Tetragonal KYTe4 from first principles

KYTe4 was derived from KGdTe4 (P4/nbm) by replacing Gd by Sc, then replacing Sc by Y.

Method
The geometry is from HSE06 (our DFT code, 420 eV cutoff) under symmetry constraints. Values from r2SCAN (our DFT code) and the machine-learned potential PET-OMat-S follow a separate relaxation.

Computing times, on virtual CPUs of a shared AMD EPYC server
Method | k-points | One run
HSE06 (our DFT code) | 5×5×4 | 66 s on 8 CPUs
r2SCAN (our DFT code) | 5×5×4 | 89 s on 1 CPU
MS1 (VASP) | 5×5×4 | not given
MS2 (GPAW) | 5×5×4 | not given
sX-LDA (VASP) | 3×3×2 | not given
PET-OMat-S | n/a | under 1 s on 1 CPU
One run is the wall time to compute the 12-atom cell from scratch, at fixed geometry with those k-points, plus any analysis of its bands, orbitals and charges, which differs between methods.

Spin-orbit coupling is left out of the properties listed below, though the crystal holds Te.

Structure
The crystal is tetragonal (P4/nbm). Its primitive cell in extended XYZ format, in Å:
12
Lattice="6.8351 0 0 0 6.8351 0 0 0 8.824" pbc="T T T"
K 0 0 0
K 3.418 3.418 0
Te 5.852 4.4 6.235
Te 4.4 5.852 2.589
Te 2.435 5.852 6.235
Te 0.983 4.4 2.589
Te 0.983 2.435 6.235
Te 2.435 0.983 2.589
Te 4.4 0.983 6.235
Te 5.852 2.435 2.589
Y 0 0 4.412
Y 3.418 3.418 4.412

Stability
At 0 K, PBEsol in our DFT code finds no imaginary vibration at the zone centre.

Properties
Property | Method and value
Band gap (eV) | HSE06 gives 0.69, r2SCAN gives 0.37
Formation energy (eV/atom) | HSE06 gives −1.100, r2SCAN gives −1.110, PET-OMat-S gives −0.947
Volume per atom (Å³) | HSE06 gives 34.35, r2SCAN gives 34.46, PET-OMat-S gives 35.06
Bulk modulus (GPa) | HSE06 gives 28, r2SCAN gives 29, PET-OMat-S gives 26
Harmonic-mean electron mass (m_e) | r2SCAN gives 0.501
Harmonic-mean hole mass (m_e) | r2SCAN gives 0.37

In HSE06 the gap is indirect. Local-orbital LDA in the program CP2K disagrees on the band gap, giving 0.00 eV. PBEsol in our DFT code disagrees on the band gap, giving 0.00 eV.